Relaxed structures: Hf4AlC2Se

In Hf4AlC2Se, one Se atom in 4 was replaced by S, Br or Te. All runs used one cell of 32 atoms, in which the atoms and the lattice relaxed.

Hf4AlC2Se (P-6m2), relaxed in HSE06:
{"group": "P-6m2", "cell": {"a": 3.347, "c": 13.365}, "sites": [["Al", "1a", 0, 0, 0], ["C", "2i", "2/3", "1/3", 0.2646], ["Hf", "2g", 0, 0, 0.3546], ["Hf", "2h", "1/3", "2/3", 0.1727], ["Se", "1d", "1/3", "2/3", 0.5]]}

S substituting for Se in Hf4AlC2Se (P-6m2), 1 in 4, relaxed in r2SCAN:
{"group": "P-6m2", "cell": {"a": 6.687, "c": 13.302}, "sites": [["Al", "1c", "1/3", "2/3", 0], ["Al", "3j", 0.3355, 0.1678, 0], ["C", "2i", "2/3", "1/3", 0.267], ["C", "6n", 0.1665, 0.3331, 0.2654], ["Hf", "2g", 0, 0, 0.1723], ["Hf", "2h", "1/3", "2/3", 0.3547], ["Hf", "6n", 0.3297, 0.1649, 0.3564], ["Hf", "6n", 0.5005, 0.001, 0.1731], ["S", "1b", 0, 0, 0.5], ["Se", "3k", 0.0009, 0.5004, 0.5]]}

S substituting for Se in Hf4AlC2Se (P-6m2), 1 in 4, relaxed in PBEsol:
{"group": "P-6m2", "cell": {"a": 6.63, "c": 13.241}, "sites": [["Al", "1c", "1/3", "2/3", 0], ["Al", "3j", 0.3352, 0.1676, 0], ["C", "2i", "2/3", "1/3", 0.2665], ["C", "6n", 0.1665, 0.333, 0.2647], ["Hf", "2g", 0, 0, 0.1727], ["Hf", "2h", "1/3", "2/3", 0.3555], ["Hf", "6n", 0.3296, 0.1648, 0.3574], ["Hf", "6n", 0.5005, 0.0011, 0.1735], ["S", "1b", 0, 0, 0.5], ["Se", "3k", 0.001, 0.5005, 0.5]]}

S substituting for Se in Hf4AlC2Se (P-6m2), 1 in 4, relaxed in HSE06:
{"group": "P-6m2", "cell": {"a": 6.682, "c": 13.313}, "sites": [["Al", "1c", "1/3", "2/3", 0], ["Al", "3j", 0.3351, 0.1675, 0], ["C", "2i", "2/3", "1/3", 0.267], ["C", "6n", 0.1665, 0.333, 0.2654], ["Hf", "2g", 0, 0, 0.1729], ["Hf", "2h", "1/3", "2/3", 0.355], ["Hf", "6n", 0.3298, 0.1649, 0.3567], ["Hf", "6n", 0.5005, 0.0009, 0.1736], ["S", "1b", 0, 0, 0.5], ["Se", "3k", 0.0009, 0.5005, 0.5]]}

Br substituting for Se in Hf4AlC2Se (P-6m2), 1 in 4, relaxed in r2SCAN:
{"group": "P-6m2", "cell": {"a": 6.694, "c": 13.406}, "sites": [["Al", "1c", "1/3", "2/3", 0], ["Al", "3j", 0.3288, 0.1644, 0], ["Br", "1b", 0, 0, 0.5], ["C", "2i", "2/3", "1/3", 0.2618], ["C", "6n", 0.1669, 0.3338, 0.2638], ["Hf", "2g", 0, 0, 0.1721], ["Hf", "2h", "1/3", "2/3", 0.3535], ["Hf", "6n", 0.001, 0.5005, 0.1707], ["Hf", "6n", 0.3384, 0.1692, 0.3509], ["Se", "3k", 0.5007, 0.0015, 0.5]]}

Br substituting for Se in Hf4AlC2Se (P-6m2), 1 in 4, relaxed in PBEsol:
{"group": "P-6m2", "cell": {"a": 6.632, "c": 13.349}, "sites": [["Al", "1c", "1/3", "2/3", 0], ["Al", "3j", 0.3307, 0.1654, 0], ["Br", "1b", 0, 0, 0.5], ["C", "2i", "2/3", "1/3", 0.2617], ["C", "6n", 0.1669, 0.3338, 0.2631], ["Hf", "2g", 0, 0, 0.1722], ["Hf", "2h", "1/3", "2/3", 0.3547], ["Hf", "6n", 0.0009, 0.5004, 0.1712], ["Hf", "6n", 0.3374, 0.1687, 0.3524], ["Se", "3k", 0.5007, 0.0014, 0.5]]}

Br substituting for Se in Hf4AlC2Se (P-6m2), 1 in 4, relaxed in HSE06:
{"group": "P-6m2", "cell": {"a": 6.69, "c": 13.415}, "sites": [["Al", "1c", "1/3", "2/3", 0], ["Al", "3j", 0.3291, 0.1645, 0], ["Br", "1b", 0, 0, 0.5], ["C", "2i", "2/3", "1/3", 0.2619], ["C", "6n", 0.1669, 0.3338, 0.2637], ["Hf", "2g", 0, 0, 0.1727], ["Hf", "2h", "1/3", "2/3", 0.3538], ["Hf", "6n", 0.0008, 0.5004, 0.1713], ["Hf", "6n", 0.3381, 0.169, 0.3514], ["Se", "3k", 0.5008, 0.0015, 0.5]]}

Te substituting for Se in Hf4AlC2Se (P-6m2), 1 in 4, relaxed in r2SCAN:
{"group": "P-6m2", "cell": {"a": 6.722, "c": 13.45}, "sites": [["Al", "1c", "1/3", "2/3", 0], ["Al", "3j", 0.3285, 0.1643, 0], ["C", "2i", "2/3", "1/3", 0.26], ["C", "6n", 0.167, 0.334, 0.2628], ["Hf", "2g", 0, 0, 0.1718], ["Hf", "2h", "1/3", "2/3", 0.3532], ["Hf", "6n", 0.0016, 0.5008, 0.1703], ["Hf", "6n", 0.339, 0.1695, 0.3504], ["Se", "3k", 0.5006, 0.0013, 0.5], ["Te", "1b", 0, 0, 0.5]]}

Te substituting for Se in Hf4AlC2Se (P-6m2), 1 in 4, relaxed in PBEsol:
{"group": "P-6m2", "cell": {"a": 6.663, "c": 13.39}, "sites": [["Al", "1c", "1/3", "2/3", 0], ["Al", "3j", 0.3301, 0.165, 0], ["C", "2i", "2/3", "1/3", 0.2593], ["C", "6n", 0.167, 0.334, 0.2622], ["Hf", "2g", 0, 0, 0.1721], ["Hf", "2h", "1/3", "2/3", 0.3541], ["Hf", "6n", 0.0017, 0.5009, 0.1708], ["Hf", "6n", 0.3391, 0.1695, 0.3511], ["Se", "3k", 0.5007, 0.0014, 0.5], ["Te", "1b", 0, 0, 0.5]]}

Te substituting for Se in Hf4AlC2Se (P-6m2), 1 in 4, relaxed in HSE06:
{"group": "P-6m2", "cell": {"a": 6.716, "c": 13.459}, "sites": [["Al", "1c", "1/3", "2/3", 0], ["Al", "3j", 0.3299, 0.165, 0], ["C", "2i", "2/3", "1/3", 0.2602], ["C", "6n", 0.167, 0.334, 0.2628], ["Hf", "2g", 0, 0, 0.1722], ["Hf", "2h", "1/3", "2/3", 0.3536], ["Hf", "6n", 0.0016, 0.5008, 0.171], ["Hf", "6n", 0.3388, 0.1694, 0.3508], ["Se", "3k", 0.5007, 0.0014, 0.5], ["Te", "1b", 0, 0, 0.5]]}
